Relaxed structures: TiTa4Nb5

Films of TiTa4Nb5 were cut with (110) or (101) faces. Each has the bulk's composition, and bare surfaces. Indices refer to the conventional cell of the ordered crystal (P4/mmm). On the cubic axes of the simpler crystal in which Ti and Ta aren't told apart, (110) is of the type {110} and (101) is of the type {510}. The in-plane lattice was held at the bulk's, and all atoms relaxed.

TiTa4Nb5 (P4/mmm), relaxed in PBEsol:
{"group": "P4/mmm", "cell": {"a": 3.272, "c": 16.324}, "sites": [["Nb", "1d", 0.5, 0.5, 0.5], ["Nb", "2h", 0.5, 0.5, 0.0993], ["Nb", "2h", 0.5, 0.5, 0.2982], ["Ta", "2g", 0, 0, 0.1977], ["Ta", "2g", 0, 0, 0.3997], ["Ti", "1a", 0, 0, 0]]}

The (110) surface of TiTa4Nb5 (P4/mmm), 9.3 Å film, relaxed in r2SCAN:
40
Lattice="16.5129 0 0 0 4.6628 0 0 0 19.9477" pbc="T T F"
Nb 4.948 0 6.548
Nb 11.565 0 6.548
Nb 1.751 0 6.567
Nb 8.256 0 6.553
Nb 14.762 0 6.567
Ti 0 2.331 6.602
Ta 3.312 2.331 6.607
Ta 6.608 2.331 6.629
Ta 9.904 2.331 6.629
Ta 13.201 2.331 6.607
Ti 0 0 8.638
Ta 3.268 0 8.829
Ta 6.6 0 8.801
Ta 9.913 0 8.801
Ta 13.245 0 8.829
Nb 1.611 2.331 8.777
Nb 4.931 2.331 8.808
Nb 8.256 2.331 8.816
Nb 11.582 2.331 8.808
Nb 14.902 2.331 8.777
Nb 4.931 0 11.14
Nb 8.256 0 11.132
Nb 11.582 0 11.14
Ta 3.268 2.331 11.118
Ta 6.6 2.331 11.147
Ta 9.913 2.331 11.147
Ta 13.245 2.331 11.118
Nb 1.611 0 11.171
Nb 14.902 0 11.171
Ti 0 2.331 11.31
Ti 0 0 13.346
Ta 3.312 0 13.341
Ta 6.608 0 13.319
Ta 9.904 0 13.319
Ta 13.201 0 13.341
Nb 1.751 2.331 13.381
Nb 4.948 2.331 13.399
Nb 8.256 2.331 13.395
Nb 11.565 2.331 13.399
Nb 14.762 2.331 13.381

The (110) surface of TiTa4Nb5 (P4/mmm), 9.3 Å film, relaxed in PBEsol:
40
Lattice="16.3203 0 0 0 4.6277 0 0 0 19.9477" pbc="T T F"
Nb 1.702 0 6.607
Nb 4.893 0 6.569
Nb 8.16 0 6.566
Nb 11.428 0 6.569
Nb 14.618 0 6.607
Ti 0 2.314 6.616
Ta 3.268 2.314 6.62
Ta 6.53 2.314 6.629
Ta 9.79 2.314 6.629
Ta 13.052 2.314 6.62
Ti 0 0 8.71
Ta 3.231 0 8.832
Ta 6.524 0 8.808
Ta 9.796 0 8.808
Ta 13.089 0 8.832
Nb 1.594 2.314 8.786
Nb 4.875 2.314 8.815
Nb 8.16 2.314 8.817
Nb 11.445 2.314 8.815
Nb 14.727 2.314 8.786
Nb 4.875 0 11.133
Nb 8.16 0 11.13
Nb 11.445 0 11.133
Ta 3.231 2.314 11.115
Ta 6.524 2.314 11.14
Ta 9.796 2.314 11.14
Ta 13.089 2.314 11.115
Nb 1.594 0 11.162
Nb 14.727 0 11.162
Ti 0 2.314 11.238
Ti 0 0 13.332
Ta 3.268 0 13.328
Ta 6.53 0 13.319
Ta 9.79 0 13.319
Ta 13.052 0 13.328
Nb 1.702 2.314 13.34
Nb 14.618 2.314 13.34
Nb 4.893 2.314 13.379
Nb 8.16 2.314 13.382
Nb 11.428 2.314 13.379

The (101) surface of TiTa4Nb5 (P4/mmm), 9.6 Å film, relaxed in r2SCAN:
30
Lattice="16.8388 0 0 0 3.2971 0 0 0 21.9928" pbc="T T F"
Ta 9.787 0 6.687
Nb 1.552 1.649 6.696
Nb 4.588 1.649 7.234
Ta 13.032 0 7.345
Ti 16.306 0 7.697
Nb 7.81 1.649 7.662
Nb 11.013 1.649 8.411
Ta 2.622 0 8.477
Ta 5.841 0 9.021
Nb 14.285 1.649 9.017
Ta 9.041 0 9.643
Nb 0.628 1.649 9.622
Ta 12.328 0 10.306
Nb 3.878 1.649 10.349
Ti 15.53 0 10.996
Nb 7.111 1.649 10.996
Nb 10.344 1.649 11.644
Ta 1.893 0 11.687
Ta 5.181 0 12.35
Nb 13.594 1.649 12.371
Ta 8.38 0 12.972
Nb 16.776 1.649 12.976
Ta 11.6 0 13.516
Nb 3.209 1.649 13.581
Ti 14.755 0 14.296
Nb 6.412 1.649 14.33
Ta 1.19 0 14.648
Nb 9.633 1.649 14.759
Ta 4.435 0 15.306
Nb 12.67 1.649 15.297

The (101) surface of TiTa4Nb5 (P4/mmm), 9.6 Å film, relaxed in PBEsol:
30
Lattice="16.6451 0 0 0 3.2723 0 0 0 21.9928" pbc="T T F"
Ta 9.674 0 6.717
Nb 1.529 1.636 6.72
Nb 4.525 1.636 7.249
Ta 12.888 0 7.367
Ti 16.128 0 7.72
Nb 7.726 1.636 7.707
Nb 10.897 1.636 8.44
Ta 2.592 0 8.497
Ta 5.779 0 9.029
Nb 14.137 1.636 9.037
Nb 0.615 1.636 9.635
Ta 8.951 0 9.67
Ta 12.199 0 10.315
Nb 3.839 1.636 10.344
Ti 15.352 0 10.996
Nb 7.029 1.636 10.996
Nb 10.22 1.636 11.649
Ta 1.859 0 11.678
Ta 5.108 0 12.323
Nb 13.443 1.636 12.358
Ta 8.279 0 12.964
Nb 16.566 1.636 12.956
Ta 11.467 0 13.496
Nb 3.161 1.636 13.552
Ti 14.575 0 14.273
Nb 6.333 1.636 14.286
Ta 1.171 0 14.625
Nb 9.533 1.636 14.743
Ta 4.385 0 15.275
Nb 12.529 1.636 15.272
